Relaxed structures: Al4P3As

In Al4P3As, a fraction x of the As atoms was replaced by Sb. Every composition used one cell of 24 atoms with 3 of these sites, and the atoms and the lattice relaxed.

Al12P9SbAs2 (Cm), relaxed in PBE (VASP):
{"group": "Cm", "cell": {"a": 6.858, "b": 11.878, "c": 13.146, "beta": 100.02}, "sites": [["Al", "2a", 0.0008, 0, 0.0033], ["Al", "2a", 0.2347, 0, 0.76], ["Al", "2a", 0.2511, 0.5, 0.2475], ["Al", "2a", 0.4945, 0, 0.4839], ["Al", "4b", 0.0013, 0.3339, 0.0033], ["Al", "4b", 0.2479, 0.1676, 0.2465], ["Al", "4b", 0.2627, 0.3241, 0.7604], ["Al", "4b", 0.4978, 0.3332, 0.493], ["As", "4b", 0.0619, 0.1668, 0.6859], ["P", "2a", 0.063, 0, 0.1877], ["P", "2a", 0.3122, 0, 0.9439], ["P", "2a", 0.3134, 0.5, 0.4317], ["P", "4b", 0.0624, 0.3344, 0.1877], ["P", "4b", 0.3089, 0.168, 0.431], ["P", "4b", 0.3161, 0.3321, 0.9445], ["Sb", "2a", 0.0623, 0.5, 0.6869]]}

Al12P9Sb2As (Cm), relaxed in PBE (VASP):
{"group": "Cm", "cell": {"a": 6.904, "b": 11.959, "c": 13.257, "beta": 100.0}, "sites": [["Al", "2a", 0.0597, 0, 0.2347], ["Al", "2a", 0.0869, 0.5, 0.7551], ["Al", "2a", 0.3315, 0, 0.9952], ["Al", "2a", 0.336, 0.5, 0.5083], ["Al", "4b", 0.0838, 0.1657, 0.7542], ["Al", "4b", 0.0877, 0.3425, 0.2352], ["Al", "4b", 0.3318, 0.3328, 0.9952], ["Al", "4b", 0.3391, 0.1665, 0.5172], ["As", "2a", 0.2718, 0.5, 0.3151], ["P", "2a", 0.015, 0, 0.0523], ["P", "2a", 0.0267, 0.5, 0.572], ["P", "2a", 0.2711, 0, 0.8123], ["P", "4b", 0.0188, 0.3345, 0.0529], ["P", "4b", 0.0224, 0.1654, 0.5713], ["P", "4b", 0.2706, 0.3323, 0.8123], ["Sb", "4b", 0.2714, 0.1665, 0.3142]]}

Al4P3Sb (Cm), relaxed in r2SCAN (VASP):
{"group": "Cm", "cell": {"a": 6.907, "b": 3.987, "c": 13.288, "beta": 99.98}, "sites": [["Al", "2a", 0.006, 0.5, 0.5181], ["Al", "2a", 0.2435, 0.5, 0.2305], ["Al", "2a", 0.2519, 0, 0.7557], ["Al", "2a", 0.4979, 0.5, 0.9937], ["P", "2a", 0.1833, 0.5, 0.0498], ["P", "2a", 0.1914, 0, 0.5743], ["P", "2a", 0.4374, 0.5, 0.8123], ["Sb", "2a", 0.4386, 0, 0.3155]]}

Al4P3Sb (Cm), relaxed in PBE (VASP):
{"group": "Cm", "cell": {"a": 6.95, "b": 4.012, "c": 13.376, "beta": 99.98}, "sites": [["Al", "2a", 0.0061, 0.5, 0.5184], ["Al", "2a", 0.2434, 0.5, 0.2302], ["Al", "2a", 0.2519, 0, 0.7558], ["Al", "2a", 0.4979, 0.5, 0.9936], ["P", "2a", 0.1832, 0.5, 0.0496], ["P", "2a", 0.1914, 0, 0.5744], ["P", "2a", 0.4374, 0.5, 0.8123], ["Sb", "2a", 0.4387, 0, 0.3156]]}
